CdAlNO (Pmc21)

CdAlNO was built from ZnAlNO (Pmc21) by replacing Zn by Cd.

How was it computed?
Structure relaxed by HSE06 in the program VASP. Also run on that structure: LAK (VASP). Relaxed separately: r2SCAN (VASP) and the machine-learned potential MACE-MPA-0.

Computing times, on virtual CPUs of a shared Intel Xeon server
Method | k-points | One run
HSE06 (VASP) | 5×3×3 | 8.9 min on 8 CPUs
r2SCAN (VASP) | 12×7×7 | 3.3 min on 4 CPUs
LAK (VASP) | 12×7×7 | 9.1 min on 2 CPUs
TASK (VASP) | 12×7×7 | 5.8 min on 2 CPUs
MACE-MPA-0 | n/a | under 1 s on 1 CPU
One run is the wall time to compute the 8-atom cell from scratch, at fixed geometry with those k-points, plus any analysis of its bands, orbitals and charges, which differs between methods. Semilocal runs correct the energies, forces and stresses of HSE06 (VASP) for a coarse k-mesh, and a single run's time leaves them out.

The HSE06 k-mesh is coarse, which can put its gap about 0.05 eV off.

Where are the atoms?
The crystal is orthorhombic (Pmc21). Its primitive cell in extended XYZ format, in Å:
8
Lattice="3.2217 0 0 0 5.9989 0 0 0 5.2912" pbc="T T T"
N 0 1.225 3.131
N 0 4.774 0.485
O 1.611 2.339 0.916
O 1.611 3.66 3.561
Al 1.611 2.058 2.714
Al 1.611 3.941 0.068
Cd 0 0.935 0.043
Cd 0 5.064 2.689

Al has 2 N at 1.86 and 2 O at 1.81 to 1.82 Å; Cd has 2 N at 2.20 to 2.22 and 2 O at 2.31 Å.

What is known of its stability?
At 0 K, MACE-MPA-0 finds no imaginary vibration in a supercell of 32 atoms.

What does the calculation predict?
Band gap (eV): HSE06 gives 1.95, r2SCAN gives 1.15, LAK gives 1.42
Formation energy (eV/atom): HSE06 gives −1.362, r2SCAN gives −1.517
Volume per atom (Å³): HSE06 gives 12.78, r2SCAN gives 12.80, MACE-MPA-0 gives 13.07
Bulk modulus (GPa): MACE-MPA-0 gives 125
Harmonic-mean electron mass (m_e): HSE06 gives 0.254, r2SCAN gives 0.240, LAK gives 0.256
Harmonic-mean hole mass (m_e): HSE06 gives 1.02, r2SCAN gives 1.07, LAK gives 1.12

In HSE06 the gap is indirect. RPA@r2SCAN in the program VASP has no result, as it didn't converge within the allowed steps.